Relaxed structures: BaPdSi3

In BaPdSi3, one Si atom in 15 (5-fold site) was replaced by Sn, Sb or Bi. All runs used one cell of 25 atoms, in which the atoms and the lattice relaxed.

BaPdSi3 (I4mm), relaxed in HSE06:
{"group": "I4mm", "cell": {"a": 4.39, "c": 10.213}, "sites": [["Ba", "2a", 0, 0, 0.0014], ["Pd", "2a", 0, 0, 0.3545], ["Si", "2a", 0, 0, 0.6129], ["Si", "4b", 0, 0.5, 0.2459]]}

Sn substituting for Si (5-fold site) in BaPdSi3 (I4mm), 1 in 15, relaxed in r2SCAN:
{"group": "I4", "cell": {"a": 9.968, "c": 10.283}, "sites": [["Ba", "2a", 0, 0, 0.0092], ["Ba", "8c", 0.0979, 0.6979, 0.4968], ["Pd", "2a", 0, 0, 0.6573], ["Pd", "8c", 0.1011, 0.6959, 0.1464], ["Si", "4b", 0, 0.5, 0.2544], ["Si", "8c", 0.097, 0.7031, 0.8879], ["Si", "8c", 0.1016, 0.1992, 0.7558], ["Si", "8c", 0.1122, 0.2217, 0.2482], ["Sn", "2a", 0, 0, 0.381]]}

Sn substituting for Si (5-fold site) in BaPdSi3 (I4mm), 1 in 15, relaxed in PBEsol:
{"group": "I4", "cell": {"a": 9.879, "c": 10.113}, "sites": [["Ba", "2a", 0, 0, 0.0076], ["Ba", "8c", 0.0983, 0.698, 0.4958], ["Pd", "2a", 0, 0, 0.6558], ["Pd", "8c", 0.1012, 0.6963, 0.1442], ["Si", "4b", 0, 0.5, 0.2544], ["Si", "8c", 0.0972, 0.7026, 0.8917], ["Si", "8c", 0.1009, 0.1995, 0.7561], ["Si", "8c", 0.1112, 0.2207, 0.2475], ["Sn", "2a", 0, 0, 0.383]]}

Sn substituting for Si (5-fold site) in BaPdSi3 (I4mm), 1 in 15, relaxed in HSE06:
{"group": "I4", "cell": {"a": 9.911, "c": 10.271}, "sites": [["Ba", "2a", 0, 0, 0.0082], ["Ba", "8c", 0.0982, 0.6978, 0.4957], ["Pd", "2a", 0, 0, 0.6566], ["Pd", "8c", 0.1011, 0.6958, 0.1457], ["Si", "4b", 0, 0.5, 0.2544], ["Si", "8c", 0.0968, 0.7033, 0.89], ["Si", "8c", 0.1014, 0.1993, 0.7558], ["Si", "8c", 0.1127, 0.2222, 0.2482], ["Sn", "2a", 0, 0, 0.3808]]}

Sb substituting for Si (5-fold site) in BaPdSi3 (I4mm), 1 in 15, relaxed in r2SCAN:
{"group": "I4", "cell": {"a": 9.979, "c": 10.27}, "sites": [["Ba", "2a", 0, 0, 0.0089], ["Ba", "8c", 0.0976, 0.6982, 0.4967], ["Pd", "2a", 0, 0, 0.657], ["Pd", "8c", 0.1014, 0.6968, 0.1472], ["Sb", "2a", 0, 0, 0.38], ["Si", "4b", 0, 0.5, 0.254], ["Si", "8c", 0.097, 0.703, 0.888], ["Si", "8c", 0.102, 0.1987, 0.7563], ["Si", "8c", 0.1114, 0.2219, 0.2475]]}

Sb substituting for Si (5-fold site) in BaPdSi3 (I4mm), 1 in 15, relaxed in PBEsol:
{"group": "I4", "cell": {"a": 9.897, "c": 10.085}, "sites": [["Ba", "2a", 0, 0, 0.007], ["Ba", "8c", 0.0979, 0.6984, 0.4958], ["Pd", "2a", 0, 0, 0.6552], ["Pd", "8c", 0.1014, 0.6972, 0.145], ["Sb", "2a", 0, 0, 0.3821], ["Si", "4b", 0, 0.5, 0.2541], ["Si", "8c", 0.097, 0.7027, 0.8918], ["Si", "8c", 0.1012, 0.1992, 0.7564], ["Si", "8c", 0.1106, 0.2208, 0.247]]}

Sb substituting for Si (5-fold site) in BaPdSi3 (I4mm), 1 in 15, relaxed in HSE06:
{"group": "I4", "cell": {"a": 9.922, "c": 10.253}, "sites": [["Ba", "2a", 0, 0, 0.0074], ["Ba", "8c", 0.098, 0.6981, 0.496], ["Pd", "2a", 0, 0, 0.6557], ["Pd", "8c", 0.1014, 0.6969, 0.1464], ["Sb", "2a", 0, 0, 0.3802], ["Si", "4b", 0, 0.5, 0.2541], ["Si", "8c", 0.0971, 0.7031, 0.8899], ["Si", "8c", 0.1013, 0.199, 0.7563], ["Si", "8c", 0.1111, 0.2214, 0.2477]]}

Bi substituting for Si (5-fold site) in BaPdSi3 (I4mm), 1 in 15, relaxed in r2SCAN:
{"group": "I4", "cell": {"a": 10.017, "c": 10.292}, "sites": [["Ba", "2a", 0, 0, 0.0107], ["Ba", "8c", 0.0969, 0.6971, 0.4957], ["Bi", "2a", 0, 0, 0.3801], ["Pd", "2a", 0, 0, 0.6624], ["Pd", "8c", 0.1015, 0.6959, 0.1472], ["Si", "4b", 0, 0.5, 0.2537], ["Si", "8c", 0.0961, 0.704, 0.8885], ["Si", "8c", 0.103, 0.1987, 0.7567], ["Si", "8c", 0.1148, 0.2275, 0.2459]]}

Bi substituting for Si (5-fold site) in BaPdSi3 (I4mm), 1 in 15, relaxed in PBEsol:
{"group": "I4", "cell": {"a": 9.929, "c": 10.112}, "sites": [["Ba", "2a", 0, 0, 0.0087], ["Ba", "8c", 0.0974, 0.6973, 0.4949], ["Bi", "2a", 0, 0, 0.3816], ["Pd", "2a", 0, 0, 0.6605], ["Pd", "8c", 0.1016, 0.6964, 0.1451], ["Si", "4b", 0, 0.5, 0.2539], ["Si", "8c", 0.0963, 0.7035, 0.8924], ["Si", "8c", 0.1018, 0.1993, 0.757], ["Si", "8c", 0.1138, 0.2264, 0.2451]]}

Bi substituting for Si (5-fold site) in BaPdSi3 (I4mm), 1 in 15, relaxed in HSE06:
{"group": "I4", "cell": {"a": 9.96, "c": 10.276}, "sites": [["Ba", "2a", 0, 0, 0.0093], ["Ba", "8c", 0.0974, 0.6969, 0.495], ["Bi", "2a", 0, 0, 0.3796], ["Pd", "2a", 0, 0, 0.6611], ["Pd", "8c", 0.1015, 0.6959, 0.1465], ["Si", "4b", 0, 0.5, 0.2539], ["Si", "8c", 0.0962, 0.704, 0.8904], ["Si", "8c", 0.1021, 0.1991, 0.7567], ["Si", "8c", 0.1147, 0.2272, 0.246]]}
